Relaxed structures from a DFT study of P on Al's site in AlN (P63mc)

They can include metastable forms and reference structures, such as a clean host or a free molecule. Learned potentials proposed many of the starting structures, and made any amorphous part.

A periodic cell (Al77N78P, charge -4), relaxed in r2SCAN:
156
Lattice="10.8748 2.6908 4.9791 6.2141 5.3816 -9.9581 -1.5535 8.0724 9.9581" pbc="T T T"
Al 7.773 6.281 -7.547
N 6.151 7.209 -7.282
N 7.858 6.235 -5.53
N 10.934 6.259 -5.531
Al 6.207 7.181 -5.274
Al 4.635 4.454 -4.96
Al 9.351 7.167 -5.003
Al 12.485 7.188 -4.992
N 6.204 7.181 -3.182
N 4.661 4.457 -3.069
N 7.763 4.462 -3.092
N 9.341 7.187 -3.092
N 12.445 7.181 -3.086
N 15.552 7.168 -3.065
N 7.781 9.889 -3.056
N 10.866 9.884 -3.071
N 13.971 9.864 -3.089
Al 4.676 6.28 -2.554
Al 7.745 6.291 -2.592
Al 3.099 3.562 -2.494
Al 6.211 3.573 -2.496
Al 10.886 6.281 -2.522
Al 14.001 6.272 -2.524
Al 6.215 8.952 -2.548
Al 9.319 8.975 -2.494
Al 12.425 8.978 -2.504
Al 15.505 8.953 -2.427
N 7.761 6.284 -0.676
N 3.121 3.578 -0.603
N 6.218 3.575 -0.604
N 4.684 6.268 -0.627
N 10.879 6.274 -0.631
N 13.975 6.255 -0.637
N 6.222 8.96 -0.619
N 9.325 8.965 -0.605
N 12.399 8.974 -0.608
N 4.682 11.656 -0.603
N 10.873 11.659 -0.57
N 13.974 11.656 -0.582
N 15.413 8.899 -0.501
N 7.774 11.635 -0.549
Al 7.758 4.502 -0.054
Al 9.309 7.165 -0.059
Al 4.657 4.474 -0.017
Al 10.868 4.485 -0.031
Al 3.139 7.163 -0.017
Al 6.223 7.17 -0.037
Al 12.439 7.171 -0.04
Al 4.681 9.881 -0.019
Al 7.771 9.856 0.001
Al 10.863 9.856 0.013
Al 13.944 9.855 0.034
Al 9.305 12.568 0.024
Al 12.426 12.56 0.018
Al 3.032 1.797 0.084
Al 6.177 12.628 0.082
P 0.632 1.432 0.363
N 7.744 4.518 1.813
N 10.869 4.482 1.845
N 9.287 7.162 1.807
N 12.464 7.161 1.827
N 1.565 4.475 1.915
N 4.675 4.492 1.89
N 3.129 7.169 1.886
N 6.212 7.18 1.874
N 7.798 9.823 1.903
N 10.883 9.838 1.914
N 4.671 9.857 1.888
N 13.954 9.864 1.925
N 9.356 12.537 1.931
N 12.439 12.559 1.915
N 15.517 12.563 1.917
N 3.245 1.801 2
N 6.274 12.444 1.996
Al 3.125 3.58 2.508
Al 6.246 3.596 2.505
Al 9.293 3.587 2.461
Al 1.575 6.264 2.463
Al 4.674 6.274 2.482
Al 7.772 6.273 2.46
Al 10.868 6.293 2.454
Al 9.341 8.91 2.51
Al 12.424 8.912 2.531
Al 3.128 8.956 2.468
Al 6.226 8.968 2.48
Al 7.811 11.611 2.522
Al 10.901 11.636 2.504
Al 4.68 11.656 2.505
Al 13.985 11.653 2.507
Al 9.396 14.34 2.532
Al 12.49 14.374 2.534
N 8.916 3.398 4.178
N 10.841 6.712 4.169
N 3.087 3.605 4.412
N 6.126 3.605 4.4
N 1.58 6.3 4.361
N 4.65 6.293 4.39
N 7.741 6.29 4.366
N 3.118 8.963 4.361
N 6.2 8.971 4.387
N 9.269 9.014 4.403
N 12.48 8.978 4.418
N 4.65 11.646 4.409
N 7.793 11.645 4.42
N 10.893 11.623 4.401
N 14.007 11.652 4.4
N 12.454 14.289 4.423
N -0.006 3.728 4.475
Al 7.745 4.474 4.95
Al 9.323 7.178 4.947
Al 1.563 9.862 4.926
Al 1.555 4.522 5.008
Al 4.626 4.499 4.989
Al 12.386 7.088 4.979
Al 3.104 7.19 4.988
Al 6.211 7.174 4.976
Al 10.885 9.812 4.962
Al 4.651 9.861 4.985
Al 7.75 9.871 4.987
Al 9.347 12.54 4.981
Al 12.445 12.527 4.982
Al 6.228 12.554 4.956
Al 14.039 15.326 4.979
N 0.005 7.131 6.789
N 1.588 9.876 6.788
N 3.101 7.185 6.895
N 6.212 7.168 6.882
N 9.313 7.17 6.862
N 4.653 9.847 6.881
N 10.879 9.848 6.871
N 7.751 9.858 6.881
N 9.331 12.545 6.878
N 12.437 12.531 6.881
Al 0.017 8.954 7.326
Al 9.314 8.953 7.438
Al 7.762 11.657 7.447
Al 1.534 6.298 7.515
Al 4.653 6.286 7.489
Al 7.781 6.263 7.468
Al 10.873 6.308 7.528
Al 3.079 8.98 7.513
Al 6.204 8.96 7.473
Al 10.881 11.64 7.451
N 0.329 8.785 9.075
N 9.305 8.975 9.323
N 10.872 11.647 9.343
N 7.763 11.663 9.334
N 3.139 8.981 9.409
N 6.217 8.963 9.362
Al 10.874 9.837 9.905
Al 7.771 9.868 9.93
Al 9.303 7.203 9.983
Al 4.673 9.866 9.985
N 7.803 9.846 11.793
N 4.725 9.868 11.883
Al 9.338 8.984 12.446

A periodic cell (Al77N78P, charge -3, atomic moments summing to 0.6 μB), relaxed in r2SCAN:
156
Lattice="10.8748 2.6908 4.9791 6.2141 5.3816 -9.9581 -1.5535 8.0724 9.9581" pbc="T T T"
Al 7.772 6.308 -7.488
N 6.156 7.218 -7.308
N 7.855 6.239 -5.527
N 10.923 6.264 -5.543
Al 6.201 7.187 -5.26
Al 4.64 4.46 -4.966
Al 9.352 7.171 -4.99
Al 12.473 7.187 -4.992
N 6.207 7.181 -3.18
N 4.663 4.461 -3.076
N 7.766 4.468 -3.089
N 9.341 7.186 -3.087
N 12.441 7.182 -3.087
N 15.545 7.178 -3.073
N 7.784 9.882 -3.061
N 10.867 9.882 -3.075
N 13.969 9.869 -3.086
Al 4.676 6.282 -2.555
Al 7.747 6.293 -2.578
Al 6.213 8.953 -2.552
Al 3.102 3.571 -2.5
Al 6.213 3.578 -2.498
Al 10.885 6.28 -2.515
Al 13.997 6.278 -2.518
Al 9.323 8.973 -2.492
Al 12.425 8.978 -2.5
Al 15.501 8.96 -2.427
N 7.762 6.287 -0.662
N 3.127 3.587 -0.611
N 6.219 3.579 -0.605
N 4.678 6.273 -0.63
N 10.878 6.273 -0.622
N 13.974 6.261 -0.627
N 6.218 8.964 -0.624
N 9.324 8.964 -0.6
N 12.399 8.972 -0.602
N 7.78 11.634 -0.573
N 4.671 11.655 -0.61
N 10.872 11.661 -0.58
N 13.973 11.659 -0.583
N 15.419 8.908 -0.506
Al 1.518 4.393 0.007
Al 4.663 4.482 -0.021
Al 7.761 4.503 -0.048
Al 10.871 4.483 -0.027
Al 3.123 7.156 -0.023
Al 6.219 7.174 -0.038
Al 9.314 7.165 -0.045
Al 12.433 7.171 -0.027
Al 4.67 9.872 -0.026
Al 7.769 9.853 -0.011
Al 10.863 9.861 0.006
Al 13.944 9.86 0.029
Al 6.198 12.562 0.023
Al 9.313 12.571 0.011
Al 12.425 12.562 0.009
Al 3.078 1.817 0.057
P 0.652 1.472 0.293
N 7.748 4.516 1.823
N 9.301 7.167 1.834
N 1.562 4.481 1.917
N 4.669 4.492 1.886
N 10.875 4.473 1.854
N 3.124 7.174 1.88
N 6.212 7.183 1.872
N 12.444 7.161 1.851
N 7.782 9.847 1.893
N 10.878 9.847 1.907
N 4.671 9.872 1.881
N 13.955 9.867 1.921
N 6.257 12.514 1.937
N 9.347 12.547 1.916
N 12.431 12.56 1.907
N 15.514 12.562 1.915
N 3.212 1.795 1.972
Al 3.119 3.584 2.503
Al 6.238 3.6 2.497
Al 9.294 3.588 2.47
Al 1.573 6.271 2.466
Al 4.67 6.278 2.477
Al 7.769 6.276 2.466
Al 10.865 6.272 2.475
Al 9.326 8.933 2.492
Al 12.425 8.928 2.515
Al 3.125 8.965 2.463
Al 6.219 8.971 2.474
Al 7.794 11.641 2.5
Al 10.891 11.643 2.497
Al 4.675 11.674 2.486
Al 13.977 11.655 2.501
Al 9.381 14.344 2.521
Al 12.474 14.368 2.52
N 8.987 3.443 4.216
N 10.84 6.521 4.255
N 3.091 3.6 4.404
N 6.139 3.602 4.393
N 1.579 6.301 4.365
N 4.651 6.292 4.383
N 7.74 6.289 4.369
N 3.12 8.97 4.359
N 6.205 8.972 4.379
N 9.291 8.986 4.389
N 12.455 8.954 4.407
N 7.785 11.647 4.398
N 10.886 11.629 4.394
N 13.993 11.648 4.394
N 4.659 11.658 4.391
N 12.447 14.301 4.411
N -0.007 3.727 4.479
Al 1.563 9.864 4.93
Al 1.56 4.52 5.004
Al 4.634 4.497 4.983
Al 7.747 4.476 4.953
Al 3.108 7.192 4.979
Al 6.21 7.176 4.972
Al 9.321 7.159 4.957
Al 10.882 9.822 4.964
Al 4.658 9.869 4.973
Al 7.761 9.865 4.972
Al 9.339 12.544 4.975
Al 12.437 12.536 4.978
Al 6.229 12.554 4.969
Al 14.018 15.318 4.973
N 0.006 7.133 6.801
N 1.582 9.873 6.801
N 3.104 7.187 6.885
N 6.212 7.173 6.876
N 9.312 7.176 6.87
N 4.659 9.856 6.87
N 7.757 9.864 6.869
N 10.878 9.854 6.87
N 9.329 12.548 6.872
N 12.434 12.541 6.877
Al 0.022 8.946 7.331
Al 9.313 8.961 7.442
Al 7.765 11.659 7.449
Al 1.546 6.288 7.489
Al 4.656 6.287 7.479
Al 7.776 6.269 7.468
Al 10.87 6.325 7.544
Al 3.094 8.982 7.494
Al 6.209 8.965 7.464
Al 10.88 11.647 7.451
N 0.302 8.797 9.116
N 9.305 8.98 9.33
N 10.875 11.649 9.345
N 7.764 11.665 9.337
N 3.14 8.984 9.393
N 6.219 8.966 9.355
Al 10.875 9.842 9.908
Al 7.769 9.873 9.933
Al 9.299 7.205 9.983
Al 4.677 9.869 9.975
N 7.79 9.851 11.802
N 4.71 9.871 11.874
Al 9.327 8.98 12.436

A periodic cell (Al77N78P, charge -1, atomic moments summing to 0.5 μB), relaxed in r2SCAN:
156
Lattice="10.8748 2.6908 4.9791 6.2141 5.3816 -9.9581 -1.5535 8.0724 9.9581" pbc="T T T"
Al 7.784 6.282 -7.354
N 6.193 7.157 -7.256
N 10.9 6.273 -5.565
N 4.536 6.208 -5.462
N 7.876 6.214 -5.459
Al 6.2 7.166 -5.216
Al 4.644 4.449 -4.957
Al 12.446 7.178 -4.991
Al 9.356 7.176 -4.949
N 6.206 7.176 -3.164
N 4.667 4.457 -3.069
N 7.768 4.455 -3.067
N 9.341 7.19 -3.06
N 12.433 7.176 -3.088
N 15.533 7.18 -3.08
N 7.782 9.886 -3.056
N 10.878 9.876 -3.087
N 13.986 9.857 -3.083
Al 4.67 6.283 -2.551
Al 7.749 6.286 -2.561
Al 3.106 3.584 -2.508
Al 6.215 3.568 -2.491
Al 10.882 6.276 -2.502
Al 13.987 6.275 -2.506
Al 6.208 8.954 -2.548
Al 9.328 8.982 -2.489
Al 12.429 8.973 -2.5
Al 15.501 8.948 -2.392
N 1.56 0.943 -0.728
N 3.13 3.601 -0.614
N 6.213 3.582 -0.599
N 4.666 6.282 -0.627
N 7.755 6.285 -0.642
N 10.873 6.28 -0.607
N 13.973 6.254 -0.611
N 6.207 8.973 -0.624
N 9.306 8.986 -0.596
N 12.396 8.978 -0.601
N 4.654 11.675 -0.596
N 7.744 11.695 -0.592
N 10.861 11.669 -0.594
N 13.977 11.659 -0.591
Al 10.863 4.475 -0.057
Al 9.302 7.178 -0.052
Al 3.096 1.834 0.021
Al 1.579 4.448 0.02
Al 4.672 4.497 -0.02
Al 7.762 4.495 -0.038
Al 3.112 7.164 -0.023
Al 6.212 7.181 -0.033
Al 12.435 7.179 -0.037
Al 4.66 9.874 -0.023
Al 7.746 9.881 -0.025
Al 10.857 9.871 -0.007
Al 13.941 9.864 0.032
Al 6.181 12.593 -0.016
Al 9.309 12.573 -0.002
N 10.858 4.473 1.823
N 9.306 7.177 1.848
N 3.113 1.785 1.918
N 1.548 4.488 1.916
N 4.656 4.482 1.886
N 7.756 4.493 1.851
N 3.112 7.176 1.881
N 6.212 7.178 1.877
N 12.436 7.174 1.857
N 4.665 9.879 1.883
N 7.762 9.873 1.88
N 10.868 9.86 1.893
N 13.951 9.875 1.924
N 6.211 12.594 1.881
N 9.319 12.558 1.897
N 12.413 12.56 1.894
N 15.508 12.568 1.922
Al 10.867 6.267 2.358
Al 3.103 3.585 2.499
Al 6.221 3.592 2.481
Al 9.306 3.582 2.471
Al 1.562 6.281 2.484
Al 4.662 6.276 2.472
Al 7.765 6.27 2.461
Al 3.114 8.971 2.466
Al 6.212 8.97 2.468
Al 9.313 8.96 2.463
Al 12.418 8.953 2.493
Al 4.659 11.68 2.481
Al 7.758 11.666 2.475
Al 10.869 11.653 2.485
Al 13.964 11.665 2.497
Al 9.33 14.351 2.497
Al 12.433 14.357 2.489
N 10.913 6.262 4.241
N 9.198 3.517 4.294
N 3.101 3.589 4.398
N 6.193 3.591 4.382
N 1.57 6.296 4.381
N 4.664 6.282 4.375
N 7.77 6.264 4.366
N 9.335 8.926 4.368
N 12.429 8.939 4.392
N 3.117 8.968 4.366
N 6.217 8.956 4.37
N 7.78 11.627 4.376
N 10.872 11.639 4.383
N 4.667 11.656 4.384
N 13.978 11.656 4.391
N 12.429 14.326 4.387
N -0.004 3.708 4.496
Al 9.331 7.125 4.95
Al 1.554 9.854 4.941
Al 1.565 4.513 5.012
Al 4.657 4.488 4.972
Al 7.786 4.459 4.965
Al 3.116 7.184 4.97
Al 6.224 7.163 4.966
Al 7.78 9.835 4.956
Al 10.879 9.842 4.965
Al 4.667 9.861 4.962
Al 6.234 12.521 5.004
Al 9.321 12.549 4.966
Al 12.424 12.546 4.971
Al 13.973 15.279 4.97
P 11.284 4.725 5.052
N 9.35 7.141 6.85
N -0.007 7.164 6.841
N 1.557 9.867 6.836
N 3.109 7.182 6.873
N 6.226 7.166 6.869
N 4.66 9.85 6.864
N 7.775 9.845 6.854
N 10.875 9.854 6.864
N 12.427 12.549 6.867
N 9.322 12.55 6.866
Al -0.014 8.971 7.348
Al 9.326 8.943 7.445
Al 10.876 11.649 7.447
Al 1.547 6.294 7.465
Al 4.663 6.283 7.462
Al 7.785 6.26 7.463
Al 3.098 8.975 7.463
Al 6.217 8.96 7.453
Al 7.77 11.642 7.45
Al 10.887 6.282 7.579
N 9.303 8.973 9.34
N 10.872 11.647 9.343
N 7.757 11.654 9.337
N 3.089 8.984 9.367
N 6.202 8.965 9.35
Al 10.868 9.85 9.923
Al 7.757 9.866 9.934
Al 6.208 7.176 9.952
Al 9.299 7.2 9.99
Al 4.655 9.868 9.953
N 7.765 9.855 11.818
N 4.662 9.867 11.851
Al 9.31 8.98 12.442

A periodic cell (Al77N78P, charge +1, atomic moments summing to 0.7 μB), relaxed in r2SCAN:
156
Lattice="10.8748 2.6908 4.9791 6.2141 5.3816 -9.9581 -1.5535 8.0724 9.9581" pbc="T T T"
Al 7.829 6.275 -7.454
N 4.685 6.296 -5.613
N 7.765 6.286 -5.577
N 10.868 6.271 -5.558
Al 4.67 4.496 -4.989
Al 6.22 7.179 -4.964
Al 9.327 7.181 -4.966
Al 12.422 7.17 -4.973
N 4.665 4.498 -3.088
N 7.77 4.493 -3.08
N 6.218 7.183 -3.076
N 9.32 7.181 -3.071
N 12.429 7.177 -3.07
N 15.542 7.177 -3.084
N 7.761 9.878 -3.064
N 10.872 9.871 -3.063
N 13.984 9.872 -3.085
Al 3.121 3.601 -2.489
Al 6.217 3.593 -2.495
Al 4.667 6.286 -2.482
Al 7.77 6.284 -2.479
Al 10.873 6.281 -2.481
Al 13.98 6.278 -2.484
Al 6.213 8.975 -2.474
Al 9.318 8.975 -2.477
Al 12.425 8.969 -2.482
Al 15.523 8.965 -2.532
N 3.134 3.606 -0.586
N 6.215 3.592 -0.597
N 4.671 6.288 -0.586
N 7.771 6.289 -0.583
N 10.875 6.282 -0.574
N 13.987 6.286 -0.581
N 6.216 8.981 -0.579
N 9.318 8.979 -0.575
N 12.433 8.971 -0.581
N 4.654 11.669 -0.584
N 7.749 11.695 -0.578
N 10.867 11.665 -0.584
N 13.981 11.664 -0.589
N 1.504 1.017 -0.514
Al 3.169 1.845 0.032
Al 1.627 4.518 0.032
Al 4.687 4.504 0.011
Al 7.765 4.49 -0.009
Al 10.864 4.483 -0.001
Al 3.12 7.181 0.011
Al 6.221 7.187 0.01
Al 9.322 7.182 0.012
Al 12.431 7.178 0.008
Al 4.658 9.867 0.008
Al 7.765 9.881 0.011
Al 10.877 9.872 0.007
Al 13.991 9.871 -0.008
Al 6.188 12.553 0.021
Al 9.322 12.566 0.013
Al 12.424 12.557 0.004
N 0.074 1.838 1.773
N 3.131 1.81 1.912
N 1.574 4.502 1.913
N 4.663 4.492 1.905
N 7.747 4.491 1.878
N 10.849 4.472 1.913
N 3.115 7.183 1.911
N 6.221 7.182 1.909
N 9.335 7.164 1.929
N 12.424 7.167 1.921
N 4.666 9.874 1.909
N 7.777 9.869 1.911
N 10.879 9.862 1.906
N 13.989 9.863 1.895
N 12.427 12.549 1.9
N 6.218 12.574 1.904
N 9.326 12.56 1.909
N 15.539 12.558 1.903
Al 3.126 3.603 2.518
Al 6.212 3.586 2.498
Al 9.273 3.558 2.469
Al 1.564 6.301 2.511
Al 4.668 6.284 2.497
Al 7.765 6.269 2.489
Al 10.88 6.254 2.469
Al 3.111 8.977 2.501
Al 6.22 8.973 2.495
Al 9.331 8.965 2.495
Al 12.433 8.973 2.49
Al 4.662 11.663 2.498
Al 7.779 11.659 2.499
Al 10.879 11.654 2.498
Al 13.981 11.66 2.491
Al 9.343 14.349 2.507
Al 12.427 14.341 2.496
N 9.1 3.457 4.31
N 0.004 3.583 4.383
N 3.095 3.592 4.405
N 6.159 3.582 4.395
N 1.552 6.286 4.409
N 4.658 6.282 4.397
N 7.772 6.264 4.392
N 9.339 8.932 4.398
N 3.108 8.975 4.402
N 6.218 8.967 4.394
N 12.436 8.968 4.394
N 10.866 11.639 4.398
N 4.666 11.662 4.391
N 7.772 11.652 4.395
N 13.983 11.657 4.393
N 12.396 14.302 4.394
N 10.956 6.184 4.464
Al 1.554 4.492 4.997
Al 4.641 4.492 4.997
Al 7.713 4.466 4.971
P 10.972 4.545 5.021
Al 3.111 7.182 4.992
Al 6.213 7.174 4.982
Al 9.301 7.154 4.999
Al 1.556 9.873 4.988
Al 4.666 9.868 4.985
Al 7.775 9.855 4.983
Al 10.879 9.857 4.991
Al 12.417 12.531 4.99
Al 6.219 12.554 4.982
Al 9.324 12.551 4.991
Al 13.938 15.205 4.971
N -0.006 7.197 6.911
N 3.106 7.182 6.891
N 6.218 7.174 6.881
N 9.334 7.167 6.882
N 1.542 9.872 6.902
N 4.659 9.87 6.882
N 7.773 9.862 6.882
N 10.88 9.865 6.89
N 9.323 12.557 6.891
N 12.43 12.555 6.892
Al -0.022 8.992 7.45
Al 1.553 6.291 7.478
Al 4.66 6.283 7.476
Al 7.764 6.28 7.475
Al 10.898 6.334 7.485
Al 3.109 8.974 7.472
Al 6.213 8.97 7.467
Al 9.325 8.975 7.477
Al 7.767 11.66 7.47
Al 10.876 11.662 7.483
N 3.103 8.976 9.373
N 6.208 8.966 9.363
N 9.329 8.967 9.373
N 7.765 11.657 9.369
N 10.874 11.666 9.388
Al 7.763 9.857 9.949
Al 9.317 7.174 9.964
Al 4.67 9.874 9.961
Al 10.873 9.873 9.974
N 7.763 9.842 11.836
N 4.665 9.866 11.86
Al 9.31 8.971 12.45

A periodic cell (Al31N32P), relaxed in r2SCAN:
64
Lattice="7.7677 2.6908 -4.9791 -1.5535 8.0724 -4.9791 7.7677 2.6908 4.9791" pbc="T T T"
N 4.625 9.856 -8.079
N 7.725 9.877 -8.066
Al 6.17 8.965 -7.483
N 7.69 6.196 -5.603
N 4.586 6.291 -5.595
N 6.183 8.937 -5.586
N 9.28 8.925 -5.57
N 3.037 8.999 -5.578
N 10.827 11.63 -5.576
Al 6.135 7.144 -4.994
Al 3.048 7.202 -4.987
Al 7.734 9.838 -4.989
Al 4.623 9.878 -5.021
Al 10.833 9.852 -4.991
Al 12.374 12.579 -5.012
Al 9.362 7.116 -4.948
P 8.439 4.904 -4.744
N 7.786 4.518 -3.199
N 1.499 4.48 -3.091
N 4.633 4.507 -3.128
N 10.879 4.489 -3.052
N 3.065 7.174 -3.088
N 6.188 7.173 -3.102
N 12.401 7.185 -3.124
N 4.633 9.866 -3.124
N 7.728 9.879 -3.089
N 10.835 9.88 -3.09
N 13.946 9.868 -3.094
N 9.302 7.225 -3.047
Al 6.177 3.588 -2.612
Al 3.091 3.607 -2.539
Al 9.353 3.572 -2.468
Al 1.517 6.267 -2.492
Al 4.622 6.279 -2.512
Al 7.75 6.348 -2.472
Al 10.861 6.297 -2.482
Al 3.1 8.967 -2.49
Al 6.171 8.98 -2.513
Al 9.287 9.009 -2.485
Al 12.384 8.969 -2.512
Al 10.829 11.673 -2.503
N 3.161 3.644 -0.667
N 6.222 3.596 -0.69
N 1.43 0.918 -0.62
N 9.286 3.574 -0.601
N 13.851 6.224 -0.626
N 4.635 6.294 -0.616
N 7.727 6.279 -0.603
N 10.808 6.29 -0.591
N 6.163 8.96 -0.614
N 9.248 9.011 -0.586
Al 3.062 1.895 0.024
Al 4.684 4.504 -0.046
Al 7.733 4.478 -0.025
Al 10.847 4.49 -0.02
Al 6.167 7.184 -0.014
Al 9.276 7.199 -0.013
Al 12.409 7.169 -0.047
Al 7.676 9.868 -0.003
N 7.713 4.478 1.852
N 10.823 4.491 1.883
Al 9.251 3.604 2.433
Al 7.714 6.247 2.433
Al 6.175 3.584 2.526

A periodic cell (Al31N32P, charge -2), relaxed in r2SCAN:
64
Lattice="7.7677 2.6908 -4.9791 -1.5535 8.0724 -4.9791 7.7677 2.6908 4.9791" pbc="T T T"
N 7.776 9.882 -8.051
N 4.666 9.863 -8.048
Al 6.215 8.972 -7.469
Al 3.082 8.976 -7.409
N 0.56 8.614 -5.87
N 4.635 6.269 -5.55
N 6.231 8.948 -5.585
N 9.341 8.903 -5.562
N 10.88 11.56 -5.562
N 7.727 6.332 -5.527
N 3.186 8.995 -5.522
Al 3.08 7.196 -4.973
Al 7.792 9.805 -5.002
Al 4.7 9.869 -4.974
Al 12.403 12.554 -4.981
Al 9.354 7.075 -4.917
Al 6.17 7.168 -4.95
Al 10.866 9.814 -4.949
P 8.25 4.724 -4.716
N 4.655 4.495 -3.076
N 3.108 7.159 -3.069
N 12.425 7.189 -3.104
N 4.694 9.844 -3.094
N 7.764 9.79 -3.147
N 13.979 9.859 -3.052
N 1.535 4.448 -3.029
N 10.93 4.478 -3.013
N 6.212 7.175 -3.049
N 9.338 7.202 -3.023
N 10.875 9.866 -3.044
N 7.772 4.567 -2.911
Al 3.12 3.57 -2.489
Al 6.21 3.592 -2.512
Al 9.363 3.605 -2.451
Al 1.563 6.252 -2.474
Al 4.659 6.271 -2.474
Al 10.894 6.279 -2.453
Al 3.151 8.956 -2.471
Al 6.224 8.976 -2.478
Al 12.423 8.957 -2.465
Al -0.016 3.536 -2.448
Al 7.785 6.345 -2.403
Al 9.316 8.998 -2.42
N 13.643 6.098 -0.691
N 3.168 3.595 -0.613
N 6.242 3.585 -0.595
N 9.338 3.553 -0.563
N 4.673 6.271 -0.575
N 10.804 6.256 -0.573
N 6.223 8.958 -0.572
N 7.746 6.275 -0.52
N 9.358 8.855 -0.529
Al 3.036 1.803 0.032
Al 4.688 4.474 -0.005
Al 7.779 4.466 0.021
Al 10.924 4.468 -0.032
Al 12.383 7.144 -0.004
Al 6.202 7.176 0.034
Al 7.813 9.832 -0.017
Al 9.309 7.121 0.06
N 10.917 4.509 1.83
N 7.784 4.446 1.924
Al 9.393 3.524 2.413
Al 6.199 3.559 2.538

A periodic cell (Al31N32P, charge -4), relaxed in r2SCAN:
64
Lattice="7.7677 2.6908 -4.9791 -1.5535 8.0724 -4.9791 7.7677 2.6908 4.9791" pbc="T T T"
N 4.654 9.812 -8.029
N 7.78 9.787 -8.012
Al 6.218 8.908 -7.391
Al 3.1 8.954 -7.401
N 7.764 7.278 -5.84
N 4.611 6.296 -5.55
N 3.091 8.967 -5.515
N 9.46 9.05 -5.518
N 6.092 9.098 -5.522
N 10.902 11.616 -5.541
P 7.705 5.439 -5.224
Al 4.728 4.47 -4.977
Al 3.064 7.169 -4.951
Al 7.786 9.775 -4.97
Al 12.44 12.535 -4.952
Al 6.173 7.227 -4.948
Al 9.341 7.208 -4.946
Al 4.585 9.903 -4.91
Al 10.936 9.886 -4.919
N 1.592 4.43 -3.099
N 4.666 4.471 -3.068
N 10.868 4.457 -3.055
N 3.091 7.147 -3.055
N 12.405 7.172 -3.056
N 7.764 9.796 -3.083
N 13.937 9.825 -3.1
N 6.177 7.194 -3.039
N 9.348 7.18 -3.044
N 4.644 9.839 -3.042
N 10.873 9.86 -3.023
Al 7.764 6.188 -2.606
Al 3.116 3.562 -2.482
N 7.776 4.367 -2.497
Al 4.658 6.259 -2.474
Al 12.423 8.949 -2.452
Al 6.206 8.966 -2.455
Al 6.195 3.53 -2.438
Al 9.347 3.511 -2.421
Al 1.549 6.192 -2.409
Al 10.876 6.25 -2.448
Al 3.107 8.948 -2.449
Al 9.311 8.953 -2.44
N 1.777 0.656 -0.69
N 3.11 3.589 -0.585
N 13.784 6.088 -0.647
N 10.872 6.244 -0.568
N 4.673 6.263 -0.576
N 7.771 6.307 -0.603
N 6.218 8.928 -0.558
N 9.342 8.889 -0.555
N 9.433 3.5 -0.526
N 6.095 3.561 -0.537
Al 7.775 4.432 -0.241
Al 3.006 1.77 0.003
Al 4.631 4.483 0.038
Al 10.919 4.453 0.03
Al 6.237 7.139 0.002
Al 9.324 7.115 0.006
Al 7.784 9.81 0.027
N 7.773 4.427 1.745
N 10.901 4.471 1.916
Al 6.25 3.592 2.537
Al 9.298 3.554 2.495
Al 7.763 6.222 2.52

A periodic cell (Al31N32P, charge -4), relaxed in r2SCAN:
64
Lattice="7.7677 2.6908 -4.9791 -1.5535 8.0724 -4.9791 7.7677 2.6908 4.9791" pbc="T T T"
N 7.786 9.891 -8.053
N 4.674 9.86 -8.047
Al 3.114 9 -7.436
Al 6.239 8.99 -7.445
N 4.586 6.348 -5.564
N 7.83 6.522 -5.623
N 3.184 9.011 -5.551
N 6.242 8.99 -5.565
N 9.369 8.963 -5.556
N 10.87 11.502 -5.537
P 6.893 4.195 -5.28
Al 4.601 4.518 -4.97
Al 6.245 7.116 -4.989
Al 3.072 7.237 -4.965
Al 9.344 7.175 -4.961
Al -0.016 7.276 -4.994
Al 7.817 9.847 -4.968
Al 4.714 9.9 -4.983
Al 12.4 12.523 -4.963
Al 10.883 9.807 -4.936
N 1.556 4.515 -3.053
N 4.621 4.518 -3.051
N 10.942 4.523 -3.053
N 3.113 7.217 -3.069
N 6.221 7.186 -3.077
N 9.362 7.215 -3.062
N 12.432 7.242 -3.114
N 4.724 9.874 -3.112
N 7.792 9.851 -3.086
N 13.969 9.893 -3.065
N 10.877 9.883 -3.042
Al 6.274 3.646 -2.595
Al 0.003 3.54 -2.452
Al 3.102 3.606 -2.473
N 7.861 4.539 -2.49
Al 1.567 6.293 -2.464
Al 4.665 6.301 -2.489
Al 7.803 6.331 -2.454
Al 6.237 8.986 -2.498
Al 12.436 8.99 -2.46
Al 9.397 3.609 -2.441
Al 10.925 6.312 -2.426
Al 3.175 9.03 -2.425
Al 9.33 8.991 -2.437
N 13.144 5.782 -0.857
N 1.883 0.815 -0.725
N 3.14 3.612 -0.576
N 6.182 3.575 -0.613
N 4.678 6.283 -0.59
N 10.704 6.329 -0.558
N 7.727 6.408 -0.555
N 6.213 8.99 -0.596
N 9.311 8.984 -0.55
N 9.462 3.536 -0.549
Al 7.82 4.508 -0.277
Al 3.152 1.817 0.005
Al 4.697 4.489 -0.008
Al 10.966 4.524 -0.011
Al 6.199 7.213 0.028
Al 9.251 7.225 0.057
N 7.833 4.508 1.707
N 10.935 4.534 1.873
Al 6.26 3.645 2.509
Al 9.345 3.626 2.466
